Relaxed structures: YNi5

Biaxial strain was applied to YNi5 in the (0001) plane. Positive strain is tensile. The atoms and the rest of the lattice relaxed, so that the only stress is the imposed one.

YNi5 (P6/mmm), +1% biaxial strain in the (0001) plane, spin-polarized, relaxed in PBEsol (VASP):
{"group": "P6/mmm", "cell": {"a": 4.857, "c": 3.873}, "sites": [["Ni", "2c", "1/3", "2/3", 0], ["Ni", "3g", 0, 0.5, 0.5], ["Y", "1a", 0, 0, 0]]}

YNi5 (P6/mmm), +2% biaxial strain in the (0001) plane, spin-polarized, relaxed in PBEsol (VASP):
{"group": "P6/mmm", "cell": {"a": 4.905, "c": 3.846}, "sites": [["Ni", "2c", "1/3", "2/3", 0], ["Ni", "3g", 0, 0.5, 0.5], ["Y", "1a", 0, 0, 0]]}

YNi5 (P6/mmm), +3% biaxial strain in the (0001) plane, spin-polarized, relaxed in PBEsol (VASP):
{"group": "P6/mmm", "cell": {"a": 4.953, "c": 3.818}, "sites": [["Ni", "2c", "1/3", "2/3", 0], ["Ni", "3g", 0, 0.5, 0.5], ["Y", "1a", 0, 0, 0]]}

YNi5 (P6/mmm), +3% biaxial strain in the (0001) plane, other dimensions held, spin-polarized, relaxed in PBEsol (VASP):
{"group": "P6/mmm", "cell": {"a": 4.953, "c": 3.898}, "sites": [["Ni", "2c", "1/3", "2/3", 0], ["Ni", "3g", 0, 0.5, 0.5], ["Y", "1a", 0, 0, 0]]}
